Computed properties of Cd4BrCl7 (Pm)

This crystal was built from CdBr2 (R-3m) by replacing 87.5% of the Br by Cl in an ordered pattern.

r2SCAN+D3(BJ): meta-GGA DFT (our DFT code), gave the structure
HSE06+D3(BJ): hybrid DFT (our DFT code), relaxed for itself
rVV10: plane-wave DFT (our DFT code), relaxed for itself

Computing times, on virtual CPUs of a shared AMD EPYC server
Method | k-points | One run
r2SCAN+D3(BJ) (our DFT code) | 7×4×2 | 2.2 min on 1 CPU
rVV10 (our DFT code) | 7×4×2 | 62 s on 1 CPU
r2SCAN+D4 (our DFT code) | 7×4×2 | 77 s on 1 CPU
MS1 (VASP) | 7×4×2 | not given
HSE06+D3(BJ) (our DFT code) | 5×3×2 | 2.3 min on 2 CPUs
One run is the wall time to compute the 12-atom cell from scratch, at fixed geometry with those k-points, plus any analysis of its bands, orbitals and charges, which differs between methods. Semilocal runs correct the energies, forces and stresses of HSE06+D3(BJ) (our DFT code) for a coarse k-mesh, and a single run's time leaves them out.

The formation energy's elemental references include the Br2 molecule. HSE06+D3(BJ) (our DFT code): In tests on layered crystals, this functional made a layer's own lattice about 1% too small, and put the layers about 3% too close. The HSE06+D3(BJ) k-mesh is coarse, which can put its gap about 0.05 eV off.

The crystal is monoclinic (Pm). Its primitive cell in fractional coordinates:
a, b, c = 3.859, 6.677, 12.034 Å; α, β, γ = 100.64°, 90°, 90°
Cl 0 0.8717 0.616
Cl 0 0.1242 0.3738
Cl 0.5 0.6251 0.3733
Cl 0 0.7073 0.1232
Cl 0.5 0.208 0.1235
Cl 0 0.2935 0.8828
Cl 0.5 0.7951 0.8824
Br 0.5 0.3768 0.6302
Cd 0 0.001 0.0034
Cd 0.5 0.5011 0.0028
Cd 0.5 0.9972 0.4951
Cd 0 0.499 0.4935

At 0 K, r2SCAN+D3(BJ) finds no imaginary vibration at the zone centre.

Property | r2SCAN+D3(BJ) | HSE06+D3(BJ) | rVV10
Band gap (eV) | 3.76 | 4.44 | 2.69
Formation energy (eV/atom) | −1.391 | −1.289 | −1.261
Volume per atom (Å³) | 25.40 | 24.81 | 25.77
Bulk modulus (GPa) | n/a | 24 | 24
Harmonic-mean electron mass (m_e) | 0.369 | 0.348 | 0.324
Shear modulus (GPa) | n/a | 11 | 11

In r2SCAN+D3(BJ) the gap is direct in this ordered cell; the valence edge is mainly Br p; the conduction edge is mainly Cd s.